Relaxed structures: SnGe3

One point defect at a time was put into SnGe3: Ge vacancy (next to 4 Ge); Sn vacancy; Ge-on-Sn antisite. The perfect cell has 32 atoms. Its lattice was held, and the atoms relaxed.

A neutral Ge vacancy (next to 4 Ge) in SnGe3 (P63mc), 32-atom cell, relaxed in PBEsol (GPAW):
{"group": "P3m1", "cell": {"a": 8.337, "c": 13.673}, "sites": [["Ge", "1a", 0, 0, 0.3142], ["Ge", "1b", "1/3", "2/3", 0.3908], ["Ge", "1b", "1/3", "2/3", 0.8969], ["Ge", "1c", "2/3", "1/3", 0.6621], ["Ge", "1c", "2/3", "1/3", 0.8486], ["Ge", "3d", 0.1652, 0.3304, 0.6584], ["Ge", "3d", 0.1653, 0.3306, 0.8403], ["Ge", "3d", 0.3279, 0.164, 0.3871], ["Ge", "3d", 0.3299, 0.1649, 0.9035], ["Ge", "3d", 0.5005, 0.0009, 0.3329], ["Ge", "3d", 0.5067, 0.0134, 0.1505], ["Sn", "1b", "1/3", "2/3", 0.091], ["Sn", "1b", "1/3", "2/3", 0.5844], ["Sn", "3d", 0.2692, 0.1346, 0.1003], ["Sn", "3d", 0.3354, 0.1677, 0.5827]]}

A neutral Ge-on-Sn antisite in SnGe3 (P63mc), 32-atom cell, relaxed in PBEsol (GPAW):
{"group": "P3m1", "cell": {"a": 8.337, "c": 13.673}, "sites": [["Ge", "1a", 0, 0, 0.4091], ["Ge", "1a", 0, 0, 0.5938], ["Ge", "1a", 0, 0, 0.8995], ["Ge", "1b", "1/3", "2/3", 0.6631], ["Ge", "1b", "1/3", "2/3", 0.8445], ["Ge", "1c", "2/3", "1/3", 0.1644], ["Ge", "1c", "2/3", "1/3", 0.3458], ["Ge", "3d", 0.0007, 0.5003, 0.4002], ["Ge", "3d", 0.1657, 0.3314, 0.3471], ["Ge", "3d", 0.1663, 0.3327, 0.165], ["Ge", "3d", 0.3203, 0.1602, 0.659], ["Ge", "3d", 0.3309, 0.1654, 0.8419], ["Ge", "3d", 0.5005, 0.001, 0.8976], ["Sn", "1a", 0, 0, 0.0924], ["Sn", "3d", 0.0002, 0.5001, 0.5931], ["Sn", "3d", 0.5001, 0.0003, 0.0919]]}
